Relaxed structures: SrFe2P4O14

One point defect at a time was put into SrFe2P4O14: Fe-on-P antisite (site 2 of 2); Fe vacancy (site 2 of 2). The perfect cell has 42 atoms. Its lattice was held, and the atoms relaxed.

SrFe2P4O14 (P-1), spin-polarized, not the ground state, relaxed in PBE:
{"group": "P-1", "cell": {"a": 4.89, "b": 7.196, "c": 8.034, "alpha": 89.15, "beta": 86.91, "gamma": 73.29}, "sites": [["Fe", "1c", 0, 0.5, 0], ["Fe", "1f", 0.5, 0, 0.5], ["O", "2i", 0.0104, 0.7635, 0.1147], ["O", "2i", 0.1264, 0.1735, 0.5729], ["O", "2i", 0.2051, 0.5588, 0.798], ["O", "2i", 0.2989, 0.5583, 0.3476], ["O", "2i", 0.3148, 0.9058, 0.2877], ["O", "2i", 0.3751, 0.3485, 0.0884], ["O", "2i", 0.4178, 0.7971, 0.6461], ["P", "2i", 0.1138, 0.7751, 0.2935], ["P", "2i", 0.477, 0.6159, 0.7534], ["Sr", "1d", 0.5, 0, 0]]}

A neutral Fe-on-P antisite (site 2 of 2) in SrFe2P4O14 (P-1), 42-atom cell, spin-polarized, not the ground state, relaxed in PBE:
42
Lattice="-2.7952 6.903 0.0109 -4.4913 -0.0155 8.0026 5.2876 -0.0517 8.0456" pbc="T T T"
P -1.427 2.671 1.943
P -2.622 5.344 2.404
O -1.373 6.241 2.35
O -1.452 1.38 2.753
O -2.126 3.834 2.796
O -3.63 5.671 3.494
Fe -2.202 0.089 4.013
O 1.302 1.226 4.619
O -0.21 3.079 5.24
O -0.969 5.488 5.225
O -0.99 0.698 5.684
P 0.27 1.581 5.666
P -0.982 4.223 6.062
O -2.402 3.757 6.37
O 2.296 3.982 6.493
O -4.081 1.554 7.039
O 0.847 1.641 7.113
O -4.912 4.446 7.36
O -0.179 4.462 7.374
Sr -4.973 6.878 7.893
Sr 2.885 -0.035 8.049
Fe -3.415 3.43 8.02
Fe 1.38 3.421 8.081
O -1.902 2.337 8.738
O 3.005 2.406 8.711
O -2.738 5.18 8.925
O 2.039 5.231 9.023
O -4.479 3.04 9.621
O 0.396 2.95 9.673
P -1.04 2.557 10.015
P -2.175 5.266 10.376
O -0.929 6.167 10.369
O -1.705 3.766 10.833
O -1.072 1.296 10.851
O -3.222 5.593 11.42
Fe -4.618 6.815 12.043
O 1.65 1.202 12.54
O -0.025 2.779 13.208
O -0.518 5.876 13.482
P 0.6 1.409 13.644
O -0.557 0.376 13.697
Fe -0.615 4.264 14.007

A neutral Fe vacancy (site 2 of 2) in SrFe2P4O14 (P-1), 42-atom cell, spin-polarized, not the ground state, relaxed in PBE:
{"group": "P-1", "cell": {"a": 7.447, "b": 9.177, "c": 9.628, "alpha": 117.38, "beta": 102.12, "gamma": 100.57}, "sites": [["Fe", "1c", 0, 0.5, 0], ["Fe", "2i", 0.4937, 0.7516, 0.7414], ["O", "2i", 0.0835, 0.0352, 0.7936], ["O", "2i", 0.0886, 0.5446, 0.2383], ["O", "2i", 0.1757, 0.2466, 0.5581], ["O", "2i", 0.1818, 0.3698, 0.9527], ["O", "2i", 0.2068, 0.718, 0.0633], ["O", "2i", 0.228, 0.8842, 0.4337], ["O", "2i", 0.2501, 0.6711, 0.5401], ["O", "2i", 0.263, 0.2007, 0.0961], ["O", "2i", 0.3482, 0.831, 0.9025], ["O", "2i", 0.3697, 0.3344, 0.4128], ["O", "2i", 0.4041, 0.5408, 0.7168], ["O", "2i", 0.4361, 0.0228, 0.2182], ["O", "2i", 0.4368, 0.2335, 0.9031], ["O", "2i", 0.4497, 0.7036, 0.359], ["P", "2i", 0.2263, 0.2062, 0.9312], ["P", "2i", 0.2415, 0.7126, 0.3957], ["P", "2i", 0.3722, 0.347, 0.5809], ["P", "2i", 0.3843, 0.8347, 0.0698], ["Sr", "2i", 0.0048, 0.2604, 0.2886]]}
